HfTiMoPt (I4/mmm)

This crystal was modelled from Hf2MoPt (P4/mmm) by replacing 50% of the Hf by Ti in an ordered pattern.

The geometry is from r2SCAN (our DFT code, 500 eV cutoff) under symmetry constraints. Values from the hybrid HSE06 (our DFT code), PBEsol (our DFT code) and the machine-learned potential MACE-MPA-0 follow a separate relaxation.

Computing times, on virtual CPUs of a shared AMD EPYC server
Method | k-points | One run
r2SCAN (our DFT code) | 9×9×9 | 61 s on 1 CPU
r2SCAN (VASP) | 9×9×9 | not given
PBEsol (our DFT code) | 9×9×9 | 45 s on 1 CPU
mBEEF (VASP) | 9×9×9 | not given
r2SCAN (our DFT code, second run) | 9×9×9 | 42 s on 1 CPU
HSE06 (our DFT code) | 7×7×7 | 49 s on 8 CPUs
HISS (our DFT code) | 7×7×7 | 55 s on 8 CPUs
MACE-MPA-0 | n/a | under 1 s on 1 CPU
One run is the wall time to compute the 8-atom cell from scratch, at fixed geometry with those k-points, plus any analysis of its bands, orbitals and charges, which differs between methods.

HSE06 tends to make a metal's bands too wide and its moments too large, so a GGA is often nearer to measurement. The density of states is a broadened average over interpolated bands, and can be 20% or more from the value at the Fermi level itself.

Tetragonal, I4/mmm (No. 139), with a = 4.606 Å, c = 12.713 Å
Mo 4d (0, 1/2, 1/4)
Ti 4e (0, 0, 0.1307)
Hf 4e (0, 0, 0.3729)
Pt 4c (0, 1/2, 0)

Property | Method and value
Formation energy (eV/atom) | r2SCAN gives −0.639, HSE06 gives −0.650, PBEsol gives −0.598, MACE-MPA-0 gives −0.617
Volume per atom (Å³) | r2SCAN gives 16.86, HSE06 gives 16.83, PBEsol gives 16.49, MACE-MPA-0 gives 17.00
Bulk modulus (GPa) | HSE06 gives 188, PBEsol gives 192, MACE-MPA-0 gives 167
Density of states within 0.4 eV of E_F (states/eV per atom) | r2SCAN gives 0.64, HSE06 gives 0.50, PBEsol gives 0.68
Shear modulus (GPa) | PBEsol gives 62, MACE-MPA-0 gives 66
Debye temperature from elasticity (K) | PBEsol gives 287, MACE-MPA-0 gives 297

It has no band gap in r2SCAN, and the states at the Fermi level are mainly Mo d and Ti d. It has none in HSE06 or HISS either.

At 0 K, r2SCAN finds no imaginary vibration at the zone centre, though the hybrid HISS in our DFT code finds it unstable against strain. Its r2SCAN energy of mixing from Hf2MoPt and Ti2MoPt in the P4/mmm structure is +28 meV/atom.